Trigonal W2CrS4Se2 from first principles

The starting structure is a calculated one from the Alexandria database (agm004562575).

Method
We optimised the atoms and lattice with plane-wave r2SCAN+rVV10 in VASP, keeping the symmetry. We then ran the hybrid HSE06 (VASP) and TASK (VASP) on the result.

Computing times, on virtual CPUs of a shared Intel Xeon server
Method | k-points | One run
r2SCAN+rVV10 (VASP) | 10×10×2 | not given
TASK (VASP) | 10×10×2 | not given
r2SCAN (VASP) | 10×10×2 | not given
N12-SX (VASP) | 5×5×1 | not given
HSE06 (VASP) | 10×10×2 | not given
PBEsol+DMFT (w2dynamics) | 12×12×2 | 6.6 min on 8 CPUs
One run is the wall time to compute the 9-atom cell from scratch, at fixed geometry with those k-points, plus any analysis of its bands, orbitals and charges, which differs between methods. HSE06 (VASP) takes its exact exchange from every second k-point along each axis. DMFT's k-points and times are for primitive cells, which can have fewer atoms, and one run covers its bands and all the iterations of its loop.

The properties listed below are for a state with no moment on Cr. Spin-orbit coupling is left out of the properties listed below, though the crystal holds W. The formation energy's elemental references include the S8 molecule. TASK is a meta-GGA for band gaps, whose exchange depends strongly on the kinetic energy density, with LDA correlation.

Properties
Property | Method and value
Band gap (eV) | r2SCAN+rVV10 gives 0.64, HSE06 gives 1.07, TASK gives 0.78
Formation energy (eV/atom) | r2SCAN+rVV10 gives −0.785
Volume per atom (Å³) | r2SCAN+rVV10 gives 18.94
Harmonic-mean electron mass (m_e) | r2SCAN+rVV10 gives 1.479, TASK gives 1.484
Harmonic-mean hole mass (m_e) | r2SCAN+rVV10 gives 0.99, TASK gives 1.04

In r2SCAN+rVV10 the gap is indirect; the valence edge is mainly W d and Cr d; the conduction edge is mainly Cr d. Dynamical mean-field theory (PBEsol+DMFT in w2dynamics; U = 4.5 eV and J = 0.7 eV on Cr d; a static U of 3 eV on S p and 3 eV on Se p) describes the paramagnet at 600 K. Such results depend on U and J, and a gap is typically 0.6 eV off. The paramagnet is an insulator, whose states are 67% Cr d just below the gap and 76% just above. It has a gap of about 0.4 eV and no large unscreened d moment.

Structure
{"space_group": "P3m1 (No. 156)", "abc_angstrom": [3.179, 3.179, 19.474], "angles": [90, 90, 120], "sites": [["S", "1a", 0, 0, 0.5925], ["S", "1a", 0, 0, 0.7529], ["S", "1b", 0.3333, 0.6667, 0.2723], ["S", "1b", 0.3333, 0.6667, 0.4326], ["Cr", "1a", 0, 0, 0.9983], ["Se", "1b", 0.3333, 0.6667, 0.0785], ["Se", "1b", 0.3333, 0.6667, 0.9182], ["W", "1a", 0, 0, 0.3524], ["W", "1b", 0.3333, 0.6667, 0.6727]]}